Relaxed structures: FePt5

Biaxial strain was applied to FePt5 in the (100) plane. Positive strain is tensile. The atoms and the rest of the lattice relaxed, so that the only stress is the imposed one.

FePt5 (C2/m), spin-polarized, relaxed in PBEsol (VASP):
{"group": "C2/m", "cell": {"a": 11.996, "b": 2.736, "c": 5.478, "beta": 103.41}, "sites": [["Fe", "2a", 0, 0, 0], ["Pt", "2c", 0, 0, 0.5], ["Pt", "4i", 0.1608, 0.5, 0.3259], ["Pt", "4i", 0.1637, 0.5, 0.8354]]}

FePt5 (C2/m), -2% biaxial strain in the (100) plane, spin-polarized, relaxed in PBEsol (VASP):
{"group": "C2/m", "cell": {"a": 12.264, "b": 2.681, "c": 5.369, "beta": 102.91}, "sites": [["Fe", "2a", 0, 0, 0], ["Pt", "2c", 0, 0, 0.5], ["Pt", "4i", 0.1609, 0.5, 0.3269], ["Pt", "4i", 0.1641, 0.5, 0.8346]]}

FePt5 (C2/m), -1% biaxial strain in the (100) plane, spin-polarized, relaxed in PBEsol (VASP):
{"group": "C2/m", "cell": {"a": 12.132, "b": 2.708, "c": 5.423, "beta": 103.16}, "sites": [["Fe", "2a", 0, 0, 0], ["Pt", "2c", 0, 0, 0.5], ["Pt", "4i", 0.1608, 0.5, 0.3264], ["Pt", "4i", 0.1639, 0.5, 0.835]]}

FePt5 (C2/m), +1% biaxial strain in the (100) plane, spin-polarized, relaxed in PBEsol (VASP):
{"group": "C2/m", "cell": {"a": 11.854, "b": 2.763, "c": 5.533, "beta": 103.68}, "sites": [["Fe", "2a", 0, 0, 0], ["Pt", "2c", 0, 0, 0.5], ["Pt", "4i", 0.1608, 0.5, 0.3254], ["Pt", "4i", 0.1634, 0.5, 0.8358]]}

FePt5 (C2/m), +2% biaxial strain in the (100) plane, spin-polarized, relaxed in PBEsol (VASP):
{"group": "C2/m", "cell": {"a": 11.711, "b": 2.79, "c": 5.588, "beta": 103.94}, "sites": [["Fe", "2a", 0, 0, 0], ["Pt", "2c", 0, 0, 0.5], ["Pt", "4i", 0.1608, 0.5, 0.3247], ["Pt", "4i", 0.1631, 0.5, 0.8363]]}

FePt5 (C2/m), +2% biaxial strain in the (100) plane, other dimensions held, spin-polarized, relaxed in PBEsol (VASP):
{"group": "C2/m", "cell": {"a": 12.009, "b": 2.79, "c": 5.588, "beta": 103.67}, "sites": [["Fe", "2a", 0, 0, 0], ["Pt", "2c", 0, 0, 0.5], ["Pt", "4i", 0.1603, 0.5, 0.3251], ["Pt", "4i", 0.1637, 0.5, 0.8355]]}
